Relaxed structures: PbCd3S4

In PbCd3S4, every Cd atom was replaced by Mg, Zn or Hg. Each began in the structure of PbCd3S4, and the atoms and the lattice relaxed within its symmetry.

PbMg3S4 (R3m), held on the lattice of PbCd3S4, relaxed in PBEsol (VASP):
{"group": "R3m", "cell": {"a": 4.158, "c": 43.147}, "sites": [["Mg", "3a", 0, 0, 0.0076], ["Mg", "3a", 0, 0, 0.4922], ["Mg", "3a", 0, 0, 0.75], ["Pb", "3a", 0, 0, 0.2506], ["S", "3a", 0, 0, 0.0664], ["S", "3a", 0, 0, 0.3231], ["S", "3a", 0, 0, 0.5512], ["S", "3a", 0, 0, 0.8088]]}
